Crystal record: Sc2NiSb (Amm2)

This crystal was built from Sc2NiAs (Amm2) by replacing As by Sb.

Structure relaxed by r2SCAN in our DFT code. Relaxed separately: the hybrid HSE06 (our DFT code), PBEsol (our DFT code) and the machine-learned potential PET-OMat-S.

Computing times, on virtual CPUs of a shared AMD EPYC server
Method | k-points | One run
r2SCAN (our DFT code) | 10×11×11 | 86 s on 1 CPU
PBEsol (our DFT code) | 10×11×11 | 61 s on 1 CPU
r2SCAN+rVV10 (our DFT code) | 10×11×11 | 64 s on 1 CPU
r2SCAN-L (VASP) | 10×11×11 | not given
HSE06 (our DFT code) | 8×9×9 | 67 s on 6 CPUs
PET-OMat-S | n/a | under 1 s on 1 CPU
PBEsol+DMFT (w2dynamics) | 10×8×10 | not given
One run is the wall time to compute the 4-atom cell from scratch, at fixed geometry with those k-points, plus any analysis of its bands, orbitals and charges, which differs between methods. DMFT's k-points and times are for primitive cells, which can have fewer atoms, and one run covers its bands and all the iterations of its loop.

The properties listed below are for a state with no moment on Ni. The Fermi velocity is from interpolated bands, which at times puts it 10 to 20% too low. HSE06 tends to make a metal's bands too wide and its moments too large, so a GGA is often nearer to measurement. The density of states is a broadened average over interpolated bands, and can be 20% or more from the value at the Fermi level itself.

Orthorhombic, Amm2 (No. 38), with a = 3.962 Å, b = 3.888 Å, c = 10.432 Å
Sc 2a (0, 0, 0.9873), 2b (1/2, 0, 0.2862)
Ni 2a (0, 0, 0.7379)
Sb 2b (1/2, 0, 0.5724)

Property | Method and value
Formation energy (eV/atom) | r2SCAN gives −0.734, HSE06 gives −0.779, PBEsol gives −0.691, PET-OMat-S gives −0.651
Volume per atom (Å³) | r2SCAN gives 20.09, HSE06 gives 20.04, PBEsol gives 19.49, PET-OMat-S gives 20.26
Bulk modulus (GPa) | HSE06 gives 95, PBEsol gives 97, PET-OMat-S gives 88
Density of states at E_F (states/eV per atom) | r2SCAN gives 0.51, HSE06 gives 0.38, PBEsol gives 0.65
Shear modulus (GPa) | HSE06 gives 54, PBEsol gives 50, PET-OMat-S gives 44
Debye temperature from elasticity (K) | HSE06 gives 378, PBEsol gives 364, PET-OMat-S gives 343
Highest phonon at Γ (cm⁻¹) | r2SCAN gives 243, HSE06 gives 246, PBEsol gives 246, PET-OMat-S gives 233
Mean Fermi velocity (10⁵ m/s) | r2SCAN gives 3.2, HSE06 gives 4.1, PBEsol gives 2.8

It has no band gap in r2SCAN, and the states at the Fermi level are mainly Sc d. It has none in HSE06 either. Dynamical mean-field theory (PBEsol+DMFT in w2dynamics; U = 8.5 eV and J = 0.93 eV on Ni d; a static U of 2 eV on Sb p) describes the paramagnet at 600 K. Such results depend on U and J, and some true Mott insulators stay metals. The paramagnet is a Fermi liquid. It has a mass enhancement of 1.1 and no large unscreened d moment.

At 0 K, r2SCAN finds no imaginary vibration at the zone centre, though PET-OMat-S finds it unstable, with imaginary vibration in a supercell of 64 atoms (down to 54i cm⁻¹).